Relaxed structures: GeO2

One point defect at a time was put into GeO2: O vacancy; Ge vacancy. The perfect cell has 24 atoms. Its lattice was held, and the atoms relaxed.

A neutral O vacancy in GeO2 (P43212), 24-atom cell, relaxed in PBE (GPAW):
23
Lattice="-5.0783 5.0783 0 -5.0783 -5.0783 0 5.0783 0 7.3134" pbc="T T T"
Ge -9.196 0.846 0.02
O -5.829 1.364 0.213
O -0.775 0.981 0.415
O -3.294 -3.769 1.517
O -3.347 1.398 1.503
Ge -6.645 1.671 1.774
Ge -1.614 1.55 1.889
O -6.429 -1.776 2.117
O -1.471 -1.682 2.189
O -6.143 0.825 3.259
O -1.327 0.792 3.473
Ge -6.008 -0.918 3.618
Ge -1.243 -0.976 3.826
O -4.291 -1.21 3.951
O 0.512 -1.208 4.12
O -1.833 3.766 5.099
Ge -3.227 -1.582 5.337
Ge 1.539 -1.604 5.504
O -3.725 1.735 5.844
O 1.672 1.753 5.772
O -3.703 -0.837 6.901
O 1.081 -0.748 6.994
Ge 0.988 1.019 7.253

A neutral Ge vacancy in GeO2 (P43212), 24-atom cell, spin-polarized, relaxed in PBE (GPAW):
{"group": "C2", "cell": {"a": 16.295, "b": 7.182, "c": 7.182, "beta": 116.15}, "sites": [["Ge", "2b", 0, 0.7154, 0.5], ["Ge", "4c", 0.1075, 0.0327, 0.3684], ["Ge", "4c", 0.1226, 0.478, 0.9474], ["Ge", "4c", 0.2456, 0.2995, 0.7357], ["O", "4c", 0.0068, 0.0323, 0.851], ["O", "4c", 0.0329, 0.5688, 0.7205], ["O", "4c", 0.0717, 0.2931, 0.0356], ["O", "4c", 0.0969, 0.8473, 0.5259], ["O", "4c", 0.1371, 0.2357, 0.5305], ["O", "4c", 0.1631, 0.6354, 0.1625], ["O", "4c", 0.2099, 0.9949, 0.3426], ["O", "4c", 0.2225, 0.3852, 0.9408]]}
